Relaxed structures: GaAl2Sb3

One point defect at a time was put into GaAl2Sb3: Al vacancy (site 1 of 3); Ga vacancy; Sb vacancy (site 1 of 4). The perfect cell has 36 atoms. Its lattice was held, and the atoms relaxed.

GaAl2Sb3 (Cm), relaxed in PBEsol (VASP):
{"group": "Cm", "cell": {"a": 7.532, "b": 13.046, "c": 7.533, "beta": 109.45}, "sites": [["Al", "2a", 0.3331, 0.5, 0.4998], ["Al", "2a", 0.3335, 0, 0.0005], ["Al", "4b", 0.3333, 0.1671, 0.4997], ["Ga", "4b", 0.3333, 0.3334, 0], ["Sb", "2a", 0.4571, 0.5, 0.8757], ["Sb", "2a", 0.4584, 0, 0.3758], ["Sb", "4b", 0.458, 0.3335, 0.3734], ["Sb", "4b", 0.4594, 0.1677, 0.8759]]}

A neutral Al vacancy (site 1 of 3) in GaAl2Sb3 (Cm), 36-atom cell, relaxed in PBEsol (VASP):
35
Lattice="1.2568 -6.5232 7.1035 1.2568 6.5232 7.1035 -10.0412 0 7.1012" pbc="T T T"
Sb 0.013 0 0.868
Al 0.004 0 3.56
Sb -1.277 -2.173 4.462
Sb -1.277 2.173 4.462
Sb -5.002 0 4.846
Ga -1.311 -2.123 7.129
Ga -1.311 2.123 7.129
Sb -6.158 -1.953 7.894
Sb -2.781 0 7.866
Sb -6.158 1.953 7.894
Sb -2.529 -4.342 8.002
Sb 1.255 -2.191 7.979
Sb 1.255 2.191 7.979
Sb -2.529 4.342 8.002
Al -6.262 -2.176 10.582
Al -2.544 0 10.556
Al -6.262 2.176 10.582
Al -2.569 -4.446 10.704
Al 1.261 -2.185 10.654
Al 1.261 2.185 10.654
Al -2.569 4.446 10.704
Sb -7.507 -4.36 11.533
Sb -3.758 -2.182 11.541
Sb -7.502 0 11.53
Sb -0.025 0 11.495
Sb -3.758 2.182 11.541
Sb -7.507 4.36 11.533
Ga -7.461 -4.363 14.199
Ga -3.783 -2.244 14.204
Al -7.512 0 14.209
Al -0.017 0 14.176
Ga -3.783 2.244 14.204
Ga -7.461 4.363 14.199
Sb -4.976 0 15.12
Al -4.883 0 17.82

A neutral Ga vacancy in GaAl2Sb3 (Cm), 36-atom cell, relaxed in PBEsol (VASP):
35
Lattice="1.2568 -6.5232 7.1035 1.2568 6.5232 7.1035 -10.0412 0 7.1012" pbc="T T T"
Sb 0.136 -0.245 0.8
Al 0.008 -0.003 3.481
Sb -1.23 -2.174 4.448
Sb -5.04 -0.002 4.447
Sb -1.233 2.183 4.437
Ga -1.236 -2.173 7.114
Al -5.076 -0.053 7.127
Ga -1.183 2.181 7.103
Sb -6.555 -2.196 7.874
Sb 1.372 2.445 7.899
Sb -2.503 -4.343 7.981
Sb 1.283 -2.182 8.008
Sb -2.497 0.001 7.981
Sb -6.299 2.188 7.999
Sb -2.516 4.331 7.97
Al -6.308 -2.175 10.559
Al 1.269 2.183 10.582
Al -2.505 -4.351 10.657
Al 1.383 -2.18 10.708
Al -2.501 0.004 10.655
Al -6.335 2.28 10.699
Al -2.507 4.342 10.662
Sb -7.523 -4.359 11.539
Sb -3.791 -2.173 11.517
Sb -7.525 0.013 11.526
Sb 0.029 -0.009 11.521
Sb -3.786 2.171 11.564
Sb -7.517 4.354 11.934
Ga -7.557 -4.427 14.203
Ga -3.79 -2.176 14.18
Al 0.073 -0.019 14.2
Al -7.55 0.088 14.203
Ga -3.81 2.225 14.23
Sb -5.018 -0.001 15.102
Al -5.073 -0.097 17.798

A neutral Sb vacancy (site 1 of 4) in GaAl2Sb3 (Cm), 36-atom cell, relaxed in PBEsol (VASP):
35
Lattice="1.2568 -6.5232 7.1035 1.2568 6.5232 7.1035 -10.0412 0 7.1012" pbc="T T T"
Al -0.237 -0.166 2.782
Sb -1.263 -2.18 4.332
Sb -1.2 2.017 4.286
Sb -5.009 -0.012 4.406
Ga -1.267 -2.16 7.026
Ga -1.213 2.091 7.005
Al -5.001 -0.022 7.105
Sb -2.481 -4.352 7.963
Sb -6.313 -2.185 7.978
Sb 1.212 -2.114 8.025
Sb -2.469 -0.013 8.031
Sb 1.253 2.192 7.991
Sb -2.442 4.29 7.974
Sb -6.213 2.209 8.053
Al -2.496 -4.326 10.64
Al -6.267 -2.106 10.64
Al 1.271 -2.206 10.74
Al 1.186 2.08 10.678
Al -2.552 4.259 10.656
Al -2.415 -0.016 10.756
Al -6.386 2.185 10.757
Sb -7.802 -0.02 11.308
Sb -7.544 -4.343 11.481
Sb -3.762 -2.169 11.571
Sb -3.829 2.108 11.572
Sb 0.082 -0.061 11.831
Sb -7.57 4.389 11.791
Al -7.585 0.031 14.026
Ga -7.327 -3.99 14.071
Ga -3.713 -2.114 14.21
Ga -3.775 2.144 14.217
Al 0.333 -0.028 14.616
Ga -7.728 4.653 14.58
Sb -5.077 -0.005 15.075
Al -5.044 -0.057 17.786
